Relaxed structures: Sr3Sc2ZrO9

In Sr3Sc2ZrO9, every Zr atom was replaced by Ti or Hf. Each began in the structure of Sr3Sc2ZrO9, and the atoms and the lattice relaxed within its symmetry.

Sr3Sc2TiO9 (P-3m1), unstable to distortion according to a learned potential, relaxed in PBEsol (Quantum ESPRESSO):
{"group": "P-3m1", "cell": {"a": 5.675, "c": 6.968}, "sites": [["O", "3e", 0, 0.5, 0], ["O", "6i", 0.1613, 0.3226, 0.6589], ["Sc", "2d", "1/3", "2/3", 0.8288], ["Sr", "1a", 0, 0, 0], ["Sr", "2d", "1/3", "2/3", 0.3303], ["Ti", "1b", 0, 0, 0.5]]}

Sr3Sc2HfO9 (P-3m1), unstable to distortion according to a learned potential, relaxed in PBEsol (Quantum ESPRESSO):
{"group": "P-3m1", "cell": {"a": 5.778, "c": 7.095}, "sites": [["Hf", "1b", 0, 0, 0.5], ["O", "3e", 0, 0.5, 0], ["O", "6i", 0.1656, 0.3312, 0.6675], ["Sc", "2d", "1/3", "2/3", 0.8328], ["Sr", "1a", 0, 0, 0], ["Sr", "2d", "1/3", "2/3", 0.3204]]}
